Relaxed structures: TaPt3Ni

Films of TaPt3Ni were cut with (001) or (110) faces. Each has the bulk's composition, and bare surfaces. Indices refer to the conventional cell of the ordered crystal (C2/c). The in-plane lattice was held at the bulk's, and all atoms relaxed.

TaPt3Ni (C2/c), relaxed in r2SCAN+rVV10:
{"group": "C2/c", "cell": {"a": 4.741, "b": 13.854, "c": 4.702, "beta": 109.35}, "sites": [["Ni", "4e", 0, 0.3505, 0.75], ["Pt", "4e", 0, 0.0551, 0.25], ["Pt", "4e", 0, 0.2523, 0.25], ["Pt", "4e", 0, 0.4469, 0.25], ["Ta", "4e", 0, 0.1507, 0.75]]}

The (001) surface of TaPt3Ni (C2/c), 8.9 Å film, relaxed in r2SCAN+rVV10:
20
Lattice="4.7407 0 0 -2.3704 6.927 0 0 0 19.652" pbc="T T F"
Pt 1.909 6.195 6.447
Pt 1.818 3.483 6.474
Pt 1.9 0.726 6.565
Ta -0.435 2.088 6.611
Ni -0.412 4.909 6.558
Ta 1.158 4.863 8.635
Pt 3.554 0.774 8.739
Ni 1.185 2.102 8.679
Pt -1.192 3.484 8.713
Pt -1.223 6.167 8.754
Pt 0.435 0.76 10.898
Pt 0.404 3.443 10.938
Pt 0.399 6.153 10.913
Ta 2.795 2.064 11.017
Ni 2.768 4.825 10.973
Ta -0.353 4.839 13.041
Ni -0.376 2.018 13.093
Pt 2.053 6.201 13.087
Pt 2.044 0.732 13.205
Pt 2.134 3.444 13.178

The (110) surface of TaPt3Ni (C2/c), 8.5 Å film, relaxed in r2SCAN:
20
Lattice="4.7151 0.0042 0 -0.7911 7.3097 0 0 0 21.0362" pbc="T T F"
Pt 2.595 6.442 6.589
Ta 0.327 5.236 7.113
Pt 2.609 3.854 7.328
Ni 0.357 2.66 7.87
Pt 2.766 1.364 8.082
Pt 0.422 0.041 8.478
Ni 1.93 6.023 9.022
Pt -0.471 4.751 9.503
Ta 1.905 3.321 9.822
Pt 4.28 2.113 10.358
Pt 1.963 0.672 10.678
Ta 3.546 6.774 11.214
Pt 1.207 5.339 11.533
Ni 3.521 4.072 12.014
Pt 1.105 2.74 12.558
Pt 3.476 1.42 12.954
Ni 1.17 0.12 13.166
Pt 2.842 6.24 13.709
Ta 0.409 4.854 13.923
Pt 2.856 3.653 14.447

The (110) surface of TaPt3Ni (C2/c), 8.5 Å film, relaxed in PBEsol:
20
Lattice="4.7078 0 0 -0.7964 7.2484 0 0 0 21.0362" pbc="T T F"
Pt 2.625 6.395 6.616
Ta 0.349 5.195 7.112
Pt 2.631 3.824 7.355
Ni 0.373 2.641 7.881
Pt 2.772 1.341 8.1
Pt 0.43 0.046 8.501
Ni 1.928 5.968 9.039
Pt -0.456 4.71 9.496
Ta 1.907 3.3 9.837
Pt 4.272 2.087 10.354
Pt 1.958 0.669 10.682
Ta 3.527 6.704 11.2
Pt 1.182 5.294 11.54
Ni 3.506 4.036 11.997
Pt 1.093 2.71 12.535
Pt 3.458 1.414 12.936
Ni 1.149 0.114 13.155
Pt 2.803 6.18 13.682
Ta 0.377 4.809 13.925
Pt 2.808 3.609 14.42

The (110) surface of TaPt3Ni (C2/c), 8.5 Å film, relaxed in r2SCAN+rVV10:
20
Lattice="4.7022 0.0033 0 -0.7903 7.2786 0 0 0 21.0362" pbc="T T F"
Pt 2.593 6.423 6.6
Ta 0.33 5.215 7.112
Pt 2.609 3.839 7.337
Ni 0.359 2.647 7.874
Pt 2.759 1.356 8.092
Pt 0.422 0.042 8.491
Ni 1.927 5.995 9.03
Pt -0.466 4.73 9.501
Ta 1.901 3.311 9.827
Pt 4.268 2.103 10.357
Pt 1.957 0.669 10.679
Ta 3.533 6.739 11.209
Pt 1.198 5.317 11.535
Ni 3.508 4.055 12.006
Pt 1.101 2.726 12.545
Pt 3.466 1.416 12.944
Ni 1.164 0.122 13.162
Pt 2.826 6.211 13.699
Ta 0.403 4.832 13.924
Pt 2.842 3.627 14.437
